Relaxed structures: TiPtS2Se2

Biaxial strain was applied to TiPtS2Se2 in the (0001) plane. Positive strain is tensile. Indices refer to the conventional cell of the ordered crystal (P-3m1). The atoms and the rest of the lattice relaxed, so that the only stress is the imposed one.

TiPtS2Se2 (P-3m1), +1% biaxial strain in the (0001) plane, relaxed in rev-vdW-DF2 (VASP):
{"group": "P-3m1", "cell": {"a": 3.62, "c": 10.841}, "sites": [["Pt", "1a", 0, 0, 0], ["S", "2d", "1/3", "2/3", 0.3768], ["Se", "2d", "1/3", "2/3", 0.8726], ["Ti", "1b", 0, 0, 0.5]]}

TiPtS2Se2 (P-3m1), +2% biaxial strain in the (0001) plane, relaxed in rev-vdW-DF2 (VASP):
{"group": "P-3m1", "cell": {"a": 3.656, "c": 10.732}, "sites": [["Pt", "1a", 0, 0, 0], ["S", "2d", "1/3", "2/3", 0.3771], ["Se", "2d", "1/3", "2/3", 0.8733], ["Ti", "1b", 0, 0, 0.5]]}

TiPtS2Se2 (P-3m1), +3% biaxial strain in the (0001) plane, relaxed in rev-vdW-DF2 (VASP):
{"group": "P-3m1", "cell": {"a": 3.692, "c": 10.624}, "sites": [["Pt", "1a", 0, 0, 0], ["S", "2d", "1/3", "2/3", 0.3775], ["Se", "2d", "1/3", "2/3", 0.874], ["Ti", "1b", 0, 0, 0.5]]}

TiPtS2Se2 (P-3m1), +3% biaxial strain in the (0001) plane, other dimensions held, relaxed in rev-vdW-DF2 (VASP):
{"group": "P-3m1", "cell": {"a": 3.692, "c": 10.973}, "sites": [["Pt", "1a", 0, 0, 0], ["S", "2d", "1/3", "2/3", 0.381], ["Se", "2d", "1/3", "2/3", 0.8774], ["Ti", "1b", 0, 0, 0.5]]}
